Relaxed structures: La7Rh3

In La7Rh3, one La atom in 28 (site 2 of 3) was replaced by Sr, Y or Ba. All runs used one cell of 40 atoms, in which the atoms and the lattice relaxed.

La7Rh3 (P63mc), relaxed in GAM (VASP):
{"group": "P6_3mc", "cell": {"a": 10.467, "c": 6.582}, "sites": [["La", "2b", "1/3", "2/3", 0.9992], ["La", "6c", 0.0786, 0.5393, 0.511], ["La", "6c", 0.1236, 0.2473, 0.2285], ["Rh", "6c", 0.1897, 0.3794, 0.7729]]}

La7Rh3 (P63mc), relaxed in r2SCAN+rVV10 (our DFT code):
{"group": "P6_3mc", "cell": {"a": 10.031, "c": 6.584}, "sites": [["La", "2b", "1/3", "2/3", 0.0184], ["La", "6c", 0.0716, 0.5358, 0.4781], ["La", "6c", 0.1233, 0.2466, 0.764], ["Rh", "6c", 0.1871, 0.3741, 0.2396]]}

La7Rh3 (P63mc), relaxed in HSE06 (our DFT code):
{"group": "P6_3mc", "cell": {"a": 10.128, "c": 6.682}, "sites": [["La", "2b", "1/3", "2/3", 0.0187], ["La", "6c", 0.0758, 0.5379, 0.4709], ["La", "6c", 0.1241, 0.2482, 0.769], ["Rh", "6c", 0.1883, 0.3766, 0.2417]]}

Sr substituting for La (site 2 of 3) in La7Rh3 (P63mc), 1 in 28, relaxed in r2SCAN (our DFT code):
40
Lattice="10.1347 0.0314 -0.1157 -5.0402 8.7926 0.1157 -0.1484 0.0857 13.2589" pbc="T T T"
La 5.183 0.743 0.085
La 7.043 3.964 0.085
La 3.083 4.103 0.202
La 0.038 2.194 1.534
La 3.213 7.695 1.534
Rh 7.291 1.673 1.595
Sr -3.128 7.689 1.615
Rh 2.851 1.863 1.8
Rh 4.907 5.423 1.8
La 4.957 3.021 3.193
La 1.866 4.806 3.463
La -2.021 4.669 3.554
La 0.041 8.24 3.554
La 8.225 1.134 4.761
La 1.839 1.125 4.85
La 5.04 6.669 4.85
Rh -0.089 3.33 5.062
Rh -2.22 7.164 5.132
Rh 2.166 7.236 5.062
La -0.114 5.949 6.525
La 5.03 0.765 6.739
La 6.947 4.085 6.739
La 2.981 4.162 6.825
La -0.059 2.226 8.165
La 3.137 7.762 8.165
Rh 2.748 1.74 8.331
Rh 7.205 1.723 8.259
Rh 4.961 5.574 8.331
La -3.238 7.752 8.274
La 4.935 3.033 9.788
La 1.808 4.839 10.113
La -2.066 4.725 10.198
La -0.031 8.251 10.198
La 8.185 1.157 11.384
La 1.807 1.153 11.459
La 5 6.683 11.459
Rh -2.315 7.219 11.586
Rh -0.093 3.394 11.74
Rh 2.109 7.207 11.74
La -0.158 5.974 13.132

Sr substituting for La (site 2 of 3) in La7Rh3 (P63mc), 1 in 28, relaxed in PBEsol (our DFT code):
40
Lattice="9.9914 0.0387 -0.0302 -4.9621 8.6721 0.0302 -0.0387 0.0223 12.8643" pbc="T T T"
La 5.048 0.715 0.122
La 3.06 4.041 0.146
La 6.934 3.982 0.122
La 0.019 2.175 1.477
Sr -3.096 7.595 1.477
La 3.155 7.606 1.477
Rh 7.193 1.654 1.651
Rh 2.832 1.81 1.77
Rh 4.878 5.353 1.77
La 4.957 2.945 3.168
La 1.911 4.704 3.349
La -1.953 4.635 3.382
La 0.039 8.084 3.382
La 1.853 1.104 4.686
La 8.136 1.11 4.673
La 5 6.554 4.686
Rh -0.022 3.26 4.919
Rh 2.195 7.1 4.919
Rh -2.145 7.046 4.98
La -0.004 5.809 6.362
La 4.991 0.697 6.56
La 6.921 4.04 6.56
La 3.018 4.065 6.583
La -0.002 2.165 7.91
La -3.124 7.611 7.925
La 3.153 7.631 7.91
Rh 2.786 1.667 8.124
Rh 7.178 1.663 8.095
Rh 4.979 5.465 8.124
La 4.973 2.936 9.56
La -1.942 4.638 9.813
La 1.909 4.705 9.795
La 0.042 8.074 9.813
La 1.859 1.101 11.097
La 8.135 1.111 11.115
La 5.005 6.551 11.097
Rh -2.185 7.068 11.215
Rh 0.007 3.285 11.388
Rh 2.187 7.062 11.388
La -0.035 5.827 12.768

Sr substituting for La (site 2 of 3) in La7Rh3 (P63mc), 1 in 28, relaxed in r2SCAN+rVV10 (our DFT code):
40
Lattice="10.0686 0.0321 -0.1082 -5.0065 8.7357 0.1082 -0.1391 0.0803 13.1304" pbc="T T T"
La 5.137 0.735 0.071
La 6.994 3.951 0.071
La 3.057 4.08 0.177
La 0.034 2.177 1.532
La 3.194 7.65 1.532
Rh 7.239 1.665 1.614
Sr -3.109 7.64 1.604
Rh 2.835 1.835 1.768
Rh 4.891 5.395 1.768
La 4.926 3.001 3.177
La 1.858 4.773 3.414
La -2.018 4.636 3.496
La 0.039 8.198 3.496
La 8.174 1.126 4.727
La 1.828 1.117 4.813
La 5.009 6.626 4.813
Rh -0.078 3.3 5.011
Rh 2.165 7.185 5.011
Rh -2.202 7.116 5.088
La -0.1 5.903 6.472
La 4.996 0.752 6.658
La 2.963 4.134 6.739
La 6.909 4.065 6.658
La -0.053 2.205 8.099
La 3.126 7.711 8.099
Rh 7.167 1.707 8.191
La -3.21 7.699 8.197
Rh 2.736 1.718 8.257
Rh 4.942 5.54 8.257
La 4.908 3.011 9.706
La 1.81 4.8 9.997
La -2.051 4.683 10.075
La -0.02 8.203 10.075
La 8.142 1.145 11.288
La 1.798 1.141 11.366
La 4.973 6.64 11.366
Rh -2.288 7.166 11.486
Rh -0.087 3.361 11.623
Rh 2.108 7.163 11.623
La -0.152 5.933 13.018

Sr substituting for La (site 2 of 3) in La7Rh3 (P63mc), 1 in 28, relaxed in HSE06 (our DFT code):
40
Lattice="10.2042 0.0406 -0.0781 -5.0669 8.8574 0.0781 -0.0999 0.0577 13.2661" pbc="T T T"
La 5.191 0.749 0.164
La 7.084 4.028 0.164
La 3.186 4.093 0.251
La 0.022 2.245 1.476
Sr -3.172 7.764 1.479
La 3.204 7.757 1.476
Rh 7.347 1.69 1.571
Rh 2.918 1.876 1.896
Rh 4.971 5.433 1.896
La 5.065 3.008 3.226
La 1.905 4.832 3.488
La -1.947 4.771 3.583
La 0.031 8.199 3.583
La 8.26 1.163 4.724
La 1.845 1.158 4.783
La 5.057 6.721 4.783
Rh -0.053 3.378 5.069
Rh 2.185 7.255 5.069
Rh -2.176 7.188 5.202
La -0.045 5.958 6.565
La 5.047 0.768 6.785
La 6.996 4.143 6.785
La 3.08 4.154 6.895
La -0.078 2.258 8.096
La 3.143 7.837 8.096
La -3.228 7.796 8.155
Rh 7.25 1.746 8.308
Rh 2.818 1.763 8.362
Rh 5.019 5.576 8.362
La 5.057 3.012 9.823
La -1.994 4.781 10.196
La 1.878 4.848 10.19
La -0.001 8.235 10.196
La 1.861 1.146 11.334
La 5.076 6.713 11.334
La 8.269 1.158 11.401
Rh -2.283 7.25 11.521
Rh -0.032 3.424 11.784
Rh 2.156 7.214 11.784
La -0.07 5.972 13.163

Y substituting for La (site 2 of 3) in La7Rh3 (P63mc), 1 in 28, relaxed in r2SCAN (our DFT code):
40
Lattice="10.0887 0.0276 0.0203 -5.0205 8.7509 -0.0203 0.0257 -0.0149 13.2058" pbc="T T T"
La 5.008 0.647 0.208
La 3.066 4.082 0.165
La 7.011 4.118 0.208
Y -3.126 7.657 1.449
La 0.037 2.14 1.547
La 3.234 7.677 1.547
Rh 2.829 1.697 1.748
Rh 5.013 5.48 1.748
Rh 7.239 1.673 1.751
La 5.067 2.927 3.182
La -1.944 4.704 3.425
La 0.022 8.11 3.425
La 2.016 4.688 3.47
La 1.883 1.075 4.786
La 5.078 6.61 4.786
La 8.231 1.1 4.857
Rh 0.006 3.279 5.009
Rh -2.152 7.095 4.999
Rh 2.231 7.134 5.009
La 0.039 5.83 6.458
La 5.046 0.626 6.773
La 3.111 4.056 6.752
La 7.049 4.095 6.773
La 0.028 2.149 8.137
La -3.132 7.661 8.103
La 3.221 7.679 8.137
Rh 2.862 1.626 8.321
Rh 7.273 1.653 8.341
Rh 5.091 5.487 8.321
La 5.077 2.921 9.774
La -1.945 4.685 10.087
La 1.997 4.699 10.057
La 0.038 8.121 10.087
La 1.892 1.071 11.468
La 8.227 1.102 11.479
La 5.086 6.605 11.468
Rh 0.03 3.266 11.615
Rh 2.255 7.119 11.615
Rh -2.17 7.105 11.709
La 0.033 5.833 13.074

Y substituting for La (site 2 of 3) in La7Rh3 (P63mc), 1 in 28, relaxed in PBEsol (our DFT code):
40
Lattice="9.9609 0.0205 0.0098 -4.9626 8.6366 -0.0098 0.0125 -0.0072 12.8239" pbc="T T T"
La 3.041 4.016 0.137
La 4.958 0.638 0.175
La 6.924 4.044 0.175
Y -3.093 7.557 1.418
La 0.028 2.125 1.484
La 3.172 7.57 1.484
Rh 7.153 1.642 1.712
Rh 2.797 1.665 1.716
Rh 4.955 5.403 1.716
La 4.987 2.892 3.147
La -1.927 4.642 3.314
La 1.964 4.638 3.344
La 0.015 8.006 3.314
La 1.865 1.072 4.639
La 5.002 6.506 4.639
La 8.122 1.082 4.69
Rh -0.003 3.24 4.892
Rh -2.147 7.011 4.864
Rh 2.191 7.039 4.892
La 0.022 5.759 6.326
La 3.059 4.005 6.537
La 4.98 0.633 6.551
La 6.94 4.028 6.551
La 0.018 2.14 7.889
La -3.107 7.565 7.862
La 3.154 7.572 7.889
Rh 2.811 1.61 8.102
Rh 7.174 1.629 8.108
Rh 5.009 5.418 8.102
La 4.998 2.886 9.539
La 1.953 4.644 9.743
La -1.93 4.636 9.774
La 0.019 8.011 9.774
La 1.867 1.065 11.12
La 8.114 1.087 11.12
La 5.01 6.508 11.12
Rh 0.021 3.224 11.299
Rh 2.217 7.027 11.299
Rh -2.157 7.017 11.38
La 0.027 5.756 12.752

Y substituting for La (site 2 of 3) in La7Rh3 (P63mc), 1 in 28, relaxed in GAM (VASP):
40
Lattice="10.4453 0.0064 0.0211 -5.2171 9.0491 -0.0211 0.0278 -0.0161 13.1422" pbc="T T T"
La -0.011 6.043 -0.002
La 5.199 0.718 0.087
La 3.229 4.173 0.106
La 7.206 4.194 0.087
La 0.03 2.206 1.515
Y -3.276 7.928 1.466
La 3.333 7.927 1.515
Rh 2.971 1.724 1.801
Rh 7.486 1.715 1.797
Rh 5.221 5.621 1.801
La 5.239 3.012 3.286
La -1.982 4.911 3.295
La -0.016 8.316 3.295
La 2.013 4.875 3.394
La 1.947 1.106 4.753
La 8.522 1.117 4.801
La 5.244 6.816 4.753
Rh -2.246 7.334 4.996
Rh -0.028 3.422 5.062
Rh 2.251 7.369 5.062
La 0.019 6.026 6.546
La 5.227 0.708 6.634
La 7.229 4.175 6.634
La 3.252 4.159 6.674
La 0.028 2.223 8.08
La -3.262 7.92 8.053
La 3.317 7.919 8.08
Rh 2.982 1.683 8.371
Rh 7.508 1.702 8.374
Rh 5.262 5.631 8.371
La 5.259 3.001 9.846
La -1.962 4.881 9.912
La 0.02 8.314 9.912
La 2.023 4.869 9.971
La 1.964 1.083 11.409
La 8.531 1.112 11.394
La 5.272 6.813 11.409
Rh 0.013 3.402 11.646
Rh 2.289 7.343 11.646
Rh -2.235 7.327 11.685

Y substituting for La (site 2 of 3) in La7Rh3 (P63mc), 1 in 28, relaxed in r2SCAN+rVV10 (our DFT code):
40
Lattice="10.0279 0.0251 0.0167 -4.9922 8.697 -0.0167 0.0212 -0.0122 13.083" pbc="T T T"
La 4.984 0.636 0.185
La 3.039 4.06 0.153
La 6.977 4.088 0.185
La 0.034 2.125 1.538
Y -3.111 7.611 1.458
La 3.212 7.63 1.538
Rh 2.813 1.686 1.737
Rh 7.202 1.657 1.732
Rh 4.982 5.442 1.737
La 5.035 2.908 3.167
La -1.942 4.668 3.376
La 2.003 4.658 3.429
La 0.022 8.07 3.376
La 1.869 1.068 4.751
La 8.185 1.089 4.816
La 5.045 6.57 4.751
Rh -2.153 7.057 4.94
Rh 0.004 3.26 4.974
Rh 2.215 7.088 4.974
La 0.032 5.796 6.413
La 5.014 0.617 6.689
La 3.082 4.035 6.678
La 7.008 4.071 6.689
La -3.124 7.618 8.042
La 0.022 2.137 8.069
La 3.196 7.634 8.069
Rh 2.839 1.615 8.25
Rh 7.23 1.641 8.261
Rh 5.057 5.456 8.25
La 5.041 2.904 9.696
La 1.985 4.668 9.949
La -1.945 4.655 9.975
La 0.032 8.079 9.975
La 1.877 1.065 11.368
La 8.179 1.093 11.377
La 5.052 6.564 11.368
Rh 0.027 3.246 11.515
Rh 2.238 7.076 11.515
Rh -2.167 7.066 11.593
La 0.028 5.799 12.967

Y substituting for La (site 2 of 3) in La7Rh3 (P63mc), 1 in 28, relaxed in HSE06 (our DFT code):
40
Lattice="10.1204 0.0186 0.0192 -5.0441 8.7738 -0.0192 0.0243 -0.014 13.2704" pbc="T T T"
La 5.017 0.673 0.23
La 3.087 4.079 0.196
La 7.002 4.111 0.23
Y -3.152 7.681 1.444
La 0.034 2.158 1.521
La 3.224 7.684 1.521
Rh 2.845 1.696 1.738
Rh 5.03 5.48 1.738
Rh 7.235 1.685 1.778
La 5.086 2.925 3.211
La -1.928 4.738 3.464
La 1.988 4.714 3.516
La 0.009 8.093 3.464
La 1.893 1.083 4.79
La 8.247 1.1 4.844
La 5.085 6.612 4.79
Rh 0.014 3.305 5.033
Rh -2.157 7.107 5.022
Rh 2.221 7.128 5.033
La 0.039 5.839 6.51
La 5.07 0.647 6.826
La 3.142 4.047 6.823
La 7.052 4.078 6.826
La -3.141 7.675 8.116
La 0.025 2.165 8.152
La 3.213 7.688 8.152
Rh 2.892 1.634 8.367
Rh 7.284 1.656 8.365
Rh 5.107 5.47 8.367
La 5.093 2.921 9.842
La 1.988 4.714 10.138
La -1.933 4.711 10.154
La 0.029 8.111 10.154
La 1.897 1.074 11.499
La 8.236 1.107 11.493
La 5.095 6.613 11.499
Rh 0.029 3.292 11.664
Rh 2.24 7.121 11.664
Rh -2.167 7.113 11.77
La 0.018 5.851 13.155

Ba substituting for La (site 2 of 3) in La7Rh3 (P63mc), 1 in 28, relaxed in r2SCAN (our DFT code):
40
Lattice="10.1382 0.0375 -0.1733 -5.0367 8.7987 0.1733 -0.222 0.1282 13.2961" pbc="T T T"
La 5.197 0.75 0.067
La 7.051 3.961 0.067
La 3.076 4.115 0.133
La 0.034 2.203 1.548
La 3.211 7.706 1.548
Rh 7.29 1.682 1.588
Rh 2.848 1.864 1.73
Rh 4.912 5.437 1.73
Ba -3.101 7.681 1.749
La 4.928 3.046 3.157
La 1.808 4.847 3.371
La -1.996 4.644 3.637
La 0.081 8.243 3.637
La 8.222 1.144 4.719
La 1.808 1.159 4.921
La 5.001 6.691 4.921
Rh -0.096 3.342 5.066
Rh 2.159 7.249 5.066
Rh -2.215 7.169 5.293
La -0.18 5.995 6.602
La 5.003 0.816 6.723
La 6.896 4.095 6.723
La 2.898 4.218 6.836
La -0.101 2.246 8.213
La 3.106 7.8 8.213
Rh 2.69 1.783 8.321
Rh 7.15 1.763 8.277
Rh 4.902 5.615 8.321
La -3.258 7.772 8.358
La 4.866 3.082 9.784
La 1.708 4.905 10.107
La -2.117 4.72 10.24
La -0.044 8.31 10.24
La 8.132 1.196 11.378
La 1.755 1.174 11.475
La 4.962 6.729 11.475
Rh -2.369 7.259 11.636
Rh -0.187 3.442 11.768
Rh 2.027 7.277 11.768
La -0.262 6.042 13.187

Ba substituting for La (site 2 of 3) in La7Rh3 (P63mc), 1 in 28, relaxed in PBEsol (our DFT code):
40
Lattice="9.9823 0.063 -0.0609 -4.9366 8.6764 0.0609 -0.0776 0.0448 12.8834" pbc="T T T"
La 5.048 0.751 0.103
La 6.919 3.992 0.103
La 3.054 4.063 0.126
La 0.025 2.186 1.46
La 3.165 7.624 1.46
Rh 7.189 1.676 1.647
Ba -3.052 7.588 1.563
Rh 2.831 1.806 1.736
Rh 4.897 5.385 1.736
La 4.963 2.961 3.149
La 1.895 4.732 3.325
La -1.926 4.627 3.426
La 0.076 8.094 3.426
La 8.115 1.141 4.621
La 1.842 1.119 4.736
La 4.997 6.585 4.736
Rh -0.008 3.278 4.943
Rh 2.203 7.107 4.943
Rh -2.142 7.063 5.044
La -0.033 5.845 6.394
La 4.97 0.745 6.553
La 2.998 4.096 6.608
La 6.886 4.062 6.553
La -0.03 2.179 7.908
La 3.144 7.676 7.908
La -3.101 7.617 7.996
Rh 2.755 1.698 8.111
Rh 7.129 1.71 8.14
Rh 4.953 5.504 8.111
La 4.933 2.978 9.573
La -1.952 4.627 9.84
La 1.849 4.759 9.777
La 0.062 8.116 9.84
La 1.831 1.126 11.101
La 8.1 1.15 11.085
La 4.986 6.59 11.101
Rh -2.198 7.095 11.193
Rh -0.014 3.33 11.427
Rh 2.155 7.087 11.427
La -0.08 5.873 12.793

Ba substituting for La (site 2 of 3) in La7Rh3 (P63mc), 1 in 28, relaxed in r2SCAN+rVV10 (our DFT code):
40
Lattice="10.063 0.0389 -0.1633 -4.9978 8.7343 0.1633 -0.2093 0.1209 13.1769" pbc="T T T"
La 5.148 0.741 0.047
La 6.997 3.945 0.047
La 3.048 4.089 0.116
La 0.029 2.179 1.549
La 3.193 7.659 1.549
Rh 7.243 1.667 1.584
Rh 2.831 1.83 1.71
Rh 4.896 5.406 1.71
Ba -3.077 7.625 1.736
La 4.899 3.02 3.144
La 1.799 4.81 3.327
La -1.992 4.617 3.576
La 0.071 8.19 3.576
La 8.156 1.14 4.697
La 1.795 1.144 4.884
La 4.972 6.647 4.884
Rh -0.089 3.313 5.022
Rh 2.152 7.193 5.022
Rh -2.206 7.122 5.238
La -0.163 5.943 6.552
La 4.967 0.801 6.65
La 6.855 4.071 6.65
La 2.881 4.185 6.753
La -0.094 2.221 8.149
La 3.094 7.744 8.149
Rh 7.11 1.744 8.216
Rh 2.679 1.758 8.255
Rh 4.882 5.574 8.255
La -3.227 7.712 8.287
La 4.841 3.054 9.713
La 1.716 4.858 9.987
La -2.095 4.684 10.123
La -0.039 8.246 10.123
La 8.083 1.182 11.291
La 1.74 1.166 11.4
La 4.926 6.683 11.4
Rh -2.331 7.195 11.553
Rh -0.166 3.401 11.654
Rh 2.037 7.217 11.654
La -0.249 5.992 13.084

Ba substituting for La (site 2 of 3) in La7Rh3 (P63mc), 1 in 28, relaxed in HSE06 (our DFT code):
40
Lattice="10.1879 0.0429 -0.0948 -5.0568 8.8444 0.0948 -0.119 0.0687 13.3477" pbc="T T T"
La 5.185 0.746 0.155
La 7.078 4.024 0.155
La 3.182 4.088 0.198
Rh 7.349 1.682 1.548
La 0.002 2.253 1.519
La 3.181 7.759 1.519
Ba -3.154 7.746 1.587
Rh 2.916 1.869 1.846
Rh 4.971 5.427 1.846
La 5.04 3.015 3.215
La 1.894 4.831 3.454
La -1.946 4.735 3.651
La 0.057 8.205 3.651
La 8.244 1.165 4.779
La 1.82 1.164 4.877
La 5.033 6.729 4.877
Rh -0.049 3.363 5.075
Rh 2.194 7.248 5.075
Rh -2.176 7.181 5.282
La -0.066 5.963 6.608
La 5.029 0.786 6.833
La 6.965 4.139 6.833
La 3.043 4.168 6.898
La -0.077 2.249 8.189
La -3.223 7.786 8.242
La 3.145 7.829 8.189
Rh 2.791 1.768 8.369
Rh 7.214 1.76 8.379
Rh 4.996 5.587 8.369
La 5.028 3.022 9.861
La 1.842 4.862 10.207
La -2.001 4.767 10.262
La 0.003 8.237 10.262
La 1.848 1.143 11.414
La 5.065 6.715 11.414
La 8.242 1.166 11.483
Rh -2.299 7.252 11.586
Rh -0.06 3.428 11.819
Rh 2.132 7.225 11.819
La -0.085 5.974 13.229
